Crystal record: MnSiP (Cmce)

The starting structure is that of FeSi2 (Cmce), with Fe replaced by Mn, and the Si on one of its sites replaced by P.

Method
VASP relaxed the atoms and the lattice in PBE, with PBE PAW potentials (Si, P, Mn_pv), a 520 eV cutoff, Gaussian smearing of 0.1 eV and 5×5×4 k-points along the computed cell's own vectors. The spins are collinear and spin–orbit coupling is left out, so no moment has an orbital part. An atom's moment is the part within a sphere round it, so the atoms' moments needn't add up to the cell's.

Computing times, on virtual CPUs of a shared Intel Xeon server
Method | k-points | Work | Runs | Total CPU time
PBE (VASP) | 5×5×4 | 1 cell of 24 atoms, relaxed | 4 | 2.7 h
A total includes any relaxation, mostly from another method's geometry, and further runs for band edges, spin states, other properties or references, whose cells and meshes can differ.

The PBE formation energy is against the pure elements, each relaxed by the same method, and has no fitted corrections. In a test on known compounds, such values lay typically 0.05 eV per atom from measured enthalpies, and over 0.18 in one case of ten. It doesn't show whether the crystal is stable against other compounds.

Results
Property | Method and value
Net spin moment of the 24-atom cell | PBE gives 0.00 μB
Formation energy | PBE gives −0.311 eV/atom
Volume | PBE gives 12.40 Å³ per atom

In PBE the state given has no atom with a moment of 0.1 μB or more, and no gap or one of under 0.1 eV. Its spins started with sizes of 4 μB on Mn. The crystal was first relaxed from a start with parallel spins, and two other patterns of signs were then tried at that geometry. Both ended with much the same moments as the first. An order that wasn't tried may lie lower. The relaxation kept the symmetry of the atoms and their starting spins. Any distortions of under 0.02 Å were then averaged out.

Structure
The crystal is orthorhombic (Cmce). Its 24-atom cell in extended XYZ format, in Å:
24
Lattice="4.9061 -3.8712 0 4.9061 3.8712 0 0 0 7.8318" pbc="T T T"
Si 6.157 -1.741 4.322
Si 3.655 -2.131 0.406
Si 3.655 2.131 7.425
Si 6.157 1.741 3.51
Si 3.655 1.741 3.51
Si 6.157 2.131 7.425
Si 6.157 -2.131 0.406
Si 3.655 -1.741 4.322
P 6.158 0.365 5.71
P 8.56 -0.365 1.794
P 8.56 0.365 6.038
P 6.158 -0.365 2.122
P 3.654 -0.365 2.122
P 1.252 0.365 6.038
P 1.252 -0.365 1.794
P 3.654 0.365 5.71
Mn 4.906 -2.421 2.447
Mn 4.906 -1.45 6.363
Mn 4.906 1.45 1.469
Mn 4.906 2.421 5.385
Mn 7.035 0 0
Mn 7.684 0 3.916
Mn 2.777 0 0
Mn 2.129 0 3.916

Spin moments in μB, in the same order of atoms:
PBE: 0.00 0.00 0.00 0.00 0.00 0.00 0.00 0.00 0.00 0.00 0.00 0.00 0.00 0.00 0.00 0.00 0.00 0.00 0.00 0.00 0.00 0.00 0.00 0.00